Relaxed structures: Ni7LiCu4

In Ni7LiCu4, every Ni atom was replaced by Mn, Co, Pd or Pt. Each began in the structure of Ni7LiCu4, and the atoms and the lattice relaxed within its symmetry.

Ni7LiCu4 (Pmm2), spin-polarized, relaxed in PBEsol:
{"group": "Pmm2", "cell": {"a": 2.461, "b": 7.431, "c": 7.014}, "sites": [["Cu", "2g", 0, 0.3323, 0.988], ["Cu", "2h", 0.5, 0.1627, 0.7395], ["Li", "1d", 0.5, 0.5, 0.245], ["Ni", "1a", 0, 0, 0.0012], ["Ni", "1a", 0, 0, 0.4811], ["Ni", "1d", 0.5, 0.5, 0.734], ["Ni", "2g", 0, 0.3329, 0.4931], ["Ni", "2h", 0.5, 0.1692, 0.2445]]}

Pt7LiCu4 (Pmm2), held on the lattice of Ni7LiCu4, relaxed in PBEsol:
{"group": "Pmm2", "cell": {"a": 2.461, "b": 7.431, "c": 7.014}, "sites": [["Cu", "2g", 0, 0.3419, 0.9977], ["Cu", "2h", 0.5, 0.1787, 0.7471], ["Li", "1d", 0.5, 0.5, 0.2332], ["Pt", "1a", 0, 0, 0.5094], ["Pt", "1a", 0, 0, 0.9669], ["Pt", "1d", 0.5, 0.5, 0.7599], ["Pt", "2g", 0, 0.3374, 0.4874], ["Pt", "2h", 0.5, 0.1765, 0.2288]]}
